Relaxed structures: GaAlB2As4

In GaAlB2As4, every As atom was replaced by P or Sb. Each began in the structure of GaAlB2As4, and the atoms and the lattice relaxed within its symmetry.

GaAlB2As4 (Amm2), relaxed in PBEsol (our DFT code):
{"group": "Amm2", "cell": {"a": 3.642, "b": 7.279, "c": 10.779}, "sites": [["Al", "2b", 0.5, 0, 0.0009], ["As", "2a", 0, 0, 0.1452], ["As", "2a", 0, 0, 0.6435], ["As", "4e", 0.5, 0.2487, 0.8556], ["B", "4d", 0, 0.2499, 0.75], ["Ga", "2b", 0.5, 0, 0.4993]]}

GaAlB2As4 (Amm2), relaxed in optB86b-vdW (VASP):
{"group": "Amm2", "cell": {"a": 3.676, "b": 7.346, "c": 10.852}, "sites": [["Al", "2b", 0.5, 0, 0.0009], ["As", "2a", 0, 0, 0.1443], ["As", "2a", 0, 0, 0.6431], ["As", "4e", 0.5, 0.2485, 0.8563], ["B", "4d", 0, 0.2499, 0.75], ["Ga", "2b", 0.5, 0, 0.4993]]}

GaAlB2As4 (Amm2), relaxed in vdW-DF2 (VASP):
{"group": "Amm2", "cell": {"a": 3.781, "b": 7.555, "c": 11.095}, "sites": [["Al", "2b", 0.5, 0, 0.001], ["As", "2a", 0, 0, 0.1426], ["As", "2a", 0, 0, 0.6431], ["As", "4e", 0.5, 0.2475, 0.857], ["B", "4d", 0, 0.2498, 0.75], ["Ga", "2b", 0.5, 0, 0.4992]]}

GaAlB2As4 (Amm2), relaxed in MS2 (GPAW):
{"group": "Amm2", "cell": {"a": 3.651, "b": 7.295, "c": 10.802}, "sites": [["Al", "2b", 0.5, 0, 0.0007], ["As", "2a", 0, 0, 0.1445], ["As", "2a", 0, 0, 0.6441], ["As", "4e", 0.5, 0.2485, 0.8556], ["B", "4d", 0, 0.2499, 0.25], ["Ga", "2b", 0.5, 0, 0.4995]]}

GaAlB2As4 (Amm2), relaxed in HISS+SOC (our DFT code):
{"group": "Amm2", "cell": {"a": 3.634, "b": 7.266, "c": 10.737}, "sites": [["Al", "2b", 0.5, 0, 0.0007], ["As", "2a", 0, 0, 0.1445], ["As", "2a", 0, 0, 0.643], ["As", "4e", 0.5, 0.249, 0.8562], ["B", "4d", 0, 0.2499, 0.75], ["Ga", "2b", 0.5, 0, 0.4994]]}

GaAlB2P4 (Amm2), relaxed in PBEsol (our DFT code):
{"group": "Amm2", "cell": {"a": 3.471, "b": 6.937, "c": 10.356}, "sites": [["Al", "2b", 0.5, 0, 0.0007], ["B", "4d", 0, 0.2496, 0.75], ["Ga", "2b", 0.5, 0, 0.4995], ["P", "2a", 0, 0, 0.147], ["P", "2a", 0, 0, 0.6452], ["P", "4e", 0.5, 0.249, 0.8538]]}

GaAlB2P4 (Amm2), relaxed in optB86b-vdW (VASP):
{"group": "Amm2", "cell": {"a": 3.492, "b": 6.98, "c": 10.398}, "sites": [["Al", "2b", 0.5, 0, 0.0007], ["B", "4d", 0, 0.2497, 0.75], ["Ga", "2b", 0.5, 0, 0.4995], ["P", "2a", 0, 0, 0.1461], ["P", "2a", 0, 0, 0.6448], ["P", "4e", 0.5, 0.2488, 0.8544]]}

GaAlB2P4 (Amm2), relaxed in vdW-DF2 (VASP):
{"group": "Amm2", "cell": {"a": 3.566, "b": 7.125, "c": 10.546}, "sites": [["Al", "2b", 0.5, 0, 0.0007], ["B", "4d", 0, 0.2496, 0.75], ["Ga", "2b", 0.5, 0, 0.4995], ["P", "2a", 0, 0, 0.1443], ["P", "2a", 0, 0, 0.645], ["P", "4e", 0.5, 0.2476, 0.8553]]}

GaAlB2P4 (Amm2), relaxed in MS2 (GPAW):
{"group": "Amm2", "cell": {"a": 3.486, "b": 6.966, "c": 10.403}, "sites": [["Al", "2b", 0.5, 0, 0.0004], ["B", "4d", 0, 0.2498, 0.75], ["Ga", "2b", 0.5, 0, 0.4997], ["P", "2a", 0, 0, 0.1456], ["P", "2a", 0, 0, 0.6461], ["P", "4e", 0.5, 0.248, 0.8541]]}

GaAlB2P4 (Amm2), relaxed in HISS+SOC (our DFT code):
{"group": "Amm2", "cell": {"a": 3.469, "b": 6.937, "c": 10.323}, "sites": [["Al", "2b", 0.5, 0, 0.0006], ["B", "4d", 0, 0.2497, 0.75], ["Ga", "2b", 0.5, 0, 0.4996], ["P", "2a", 0, 0, 0.1461], ["P", "2a", 0, 0, 0.6445], ["P", "4e", 0.5, 0.2491, 0.8546]]}

GaAlB2Sb4 (Amm2), relaxed in r2SCAN (our DFT code):
{"group": "Amm2", "cell": {"a": 3.998, "b": 7.995, "c": 11.698}, "sites": [["Al", "2b", 0.5, 0, 0.0009], ["B", "4d", 0, 0.2498, 0.75], ["Ga", "2b", 0.5, 0, 0.4992], ["Sb", "2a", 0, 0, 0.1431], ["Sb", "2a", 0, 0, 0.6407], ["Sb", "4e", 0.5, 0.2495, 0.858]]}

GaAlB2Sb4 (Amm2), relaxed in PBEsol (our DFT code):
{"group": "Amm2", "cell": {"a": 3.972, "b": 7.944, "c": 11.661}, "sites": [["Al", "2b", 0.5, 0, 0.0009], ["B", "4d", 0, 0.2496, 0.75], ["Ga", "2b", 0.5, 0, 0.4991], ["Sb", "2a", 0, 0, 0.1443], ["Sb", "2a", 0, 0, 0.6416], ["Sb", "4e", 0.5, 0.2494, 0.8571]]}

GaAlB2Sb4 (Amm2), relaxed in vdW-DF2 (VASP):
{"group": "Amm2", "cell": {"a": 4.137, "b": 8.266, "c": 12.07}, "sites": [["Al", "2b", 0.5, 0, 0.0008], ["B", "4d", 0, 0.2498, 0.75], ["Ga", "2b", 0.5, 0, 0.4993], ["Sb", "2a", 0, 0, 0.1419], ["Sb", "2a", 0, 0, 0.6414], ["Sb", "4e", 0.5, 0.2486, 0.8583]]}

GaAlB2Sb4 (Amm2), relaxed in HISS+SOC (our DFT code):
{"group": "Amm2", "cell": {"a": 3.963, "b": 7.929, "c": 11.629}, "sites": [["Al", "2b", 0.5, 0, 0.0008], ["B", "4d", 0, 0.2497, 0.75], ["Ga", "2b", 0.5, 0, 0.4992], ["Sb", "2a", 0, 0, 0.1437], ["Sb", "2a", 0, 0, 0.641], ["Sb", "4e", 0.5, 0.2496, 0.8576]]}

GaAlB2P4 (Amm2), held on the lattice of GaAlB2As4, relaxed in r2SCAN (our DFT code):
{"group": "Amm2", "cell": {"a": 3.659, "b": 7.314, "c": 10.786}, "sites": [["Al", "2b", 0.5, 0, 0.0005], ["B", "4d", 0, 0.2499, 0.25], ["Ga", "2b", 0.5, 0, 0.4996], ["P", "2a", 0, 0, 0.1442], ["P", "2a", 0, 0, 0.6432], ["P", "4e", 0.5, 0.2491, 0.8563]]}

GaAlB2P4 (Amm2), held on the lattice of GaAlB2As4, relaxed in PBEsol (our DFT code):
{"group": "Amm2", "cell": {"a": 3.642, "b": 7.279, "c": 10.779}, "sites": [["Al", "2b", 0.5, 0, 0.0006], ["B", "4d", 0, 0.2499, 0.25], ["Ga", "2b", 0.5, 0, 0.4996], ["P", "2a", 0, 0, 0.1455], ["P", "2a", 0, 0, 0.6443], ["P", "4e", 0.5, 0.2491, 0.855]]}

GaAlB2P4 (Amm2), held on the lattice of GaAlB2As4, relaxed in vdW-DF2 (VASP):
{"group": "Amm2", "cell": {"a": 3.781, "b": 7.555, "c": 11.095}, "sites": [["Al", "2b", 0.5, 0, 0.0007], ["B", "4d", 0, 0.2491, 0.75], ["Ga", "2b", 0.5, 0, 0.4994], ["P", "2a", 0, 0, 0.1422], ["P", "2a", 0, 0, 0.6441], ["P", "4e", 0.5, 0.2472, 0.8568]]}

GaAlB2P4 (Amm2), held on the lattice of GaAlB2As4, relaxed in HISS+SOC (our DFT code):
{"group": "Amm2", "cell": {"a": 3.634, "b": 7.266, "c": 10.736}, "sites": [["Al", "2b", 0.5, 0, 0.0005], ["B", "4d", 0, 0.2499, 0.25], ["Ga", "2b", 0.5, 0, 0.4996], ["P", "2a", 0, 0, 0.1446], ["P", "2a", 0, 0, 0.6435], ["P", "4e", 0.5, 0.2493, 0.8559]]}
